Gd2Au2GaAs (P-6m2)

Gd2Au2GaAs was built from Nd2Au2GaBi (P-6m2; itself made from SmAuPb by substitution) by replacing Nd by Gd, then replacing Bi by As.

We optimised the atoms and lattice with plane-wave PBEsol, keeping the symmetry. For comparison we relaxed it with the machine-learned potential SevenNet-0.

Computing times, on virtual CPUs of a shared Intel Xeon (Granite Rapids) server
Method | k-points | One run
PBEsol | 10×10×6 | 2.1 min on 4 CPUs
r2SCAN | 10×10×6 | 7.4 min on 1 CPU
SevenNet-0 | n/a | under 1 s on 1 CPU
One run is the wall time to compute the 6-atom cell from scratch, at fixed geometry with those k-points, plus any analysis of its bands, orbitals and charges, which differs between methods.

A machine-learned potential finds that this structure, once disturbed, distorts and gains at least 35 meV per atom. PBEsol: Without U the 4f levels lie too near the Fermi level. Bulk Gd2Au2GaAs was computed with parallel spins. At its relaxed geometry under PBEsol, the lower of two antiparallel starts ends within 15 meV per magnetic atom, so the true order is left open.

The crystal is hexagonal (P-6m2). Its primitive cell in JSON:
{"lattice_angstrom": [[4.4044, 0.0, 0.0], [-2.2022, 3.8143, 0.0], [0.0, 0.0, 7.5418]], "species": ["Ga", "Gd", "Gd", "Au", "Au", "As"], "fractional": [[0.6667, 0.3333, 0.5], [0.0, 0.0, 0.2592], [0.0, 0.0, 0.7408], [0.6667, 0.3333, 0.0], [0.3333, 0.6667, 0.5], [0.3333, 0.6667, 0.0]]}

At 0 K, SevenNet-0 finds it unstable, with imaginary vibration at the zone centre (down to 42i cm⁻¹).

Method | Formation energy (eV/atom) | Spin moment per atom (μB) | Volume per atom (Å³) | Bulk modulus (GPa)
PBEsol | −0.858 | 2.37 | 21.12 | n/a
SevenNet-0 | −0.920 | n/a | 22.08 | 91

It has no band gap in PBEsol, and the states at the Fermi level are mainly Gd d and Gd f.